Crystal record: WVSe4 (P-3m1)

This crystal was derived from WMoSe4 (P-3m1; itself made from MoSe2 by substitution) by replacing Mo by V.

Method
The geometry is from PBE+D3(BJ) (VASP, 500 eV cutoff) under symmetry constraints.

Computing times, on virtual CPUs of a shared server
Method | k-points | One run
PBE+D3(BJ) (VASP) | 12×12×2 | 4.7 min on 12 CPUs
One run is the wall time to compute the 12-atom cell from scratch, at fixed geometry with those k-points, plus any analysis of its bands, orbitals and charges, which differs between methods.

The density of states is a broadened average over interpolated bands, and can be 20% or more from the value at the Fermi level itself. The spins were started parallel, and another order may lie lower.

Structure
Trigonal, P-3m1 (No. 164), with a = 3.286 Å, c = 25.088 Å
Se 2d (1/3, 2/3, 0.4399), 2d (2/3, 1/3, 0.1865), 2d (1/3, 2/3, 0.3057), 2d (2/3, 1/3, 0.0594)
V 2d (1/3, 2/3, 0.1228)
W 2d (2/3, 1/3, 0.3728)

Properties
Formation energy (eV/atom): PBE+D3(BJ) gives −0.623
Spin moment per atom (μB): PBE+D3(BJ) gives 0.14
Volume per atom (Å³): PBE+D3(BJ) gives 19.54
Density of states within 0.4 eV of E_F (states/eV per atom): PBE+D3(BJ) gives 0.28

It has no band gap in PBE+D3(BJ), and the states at the Fermi level are mainly V d.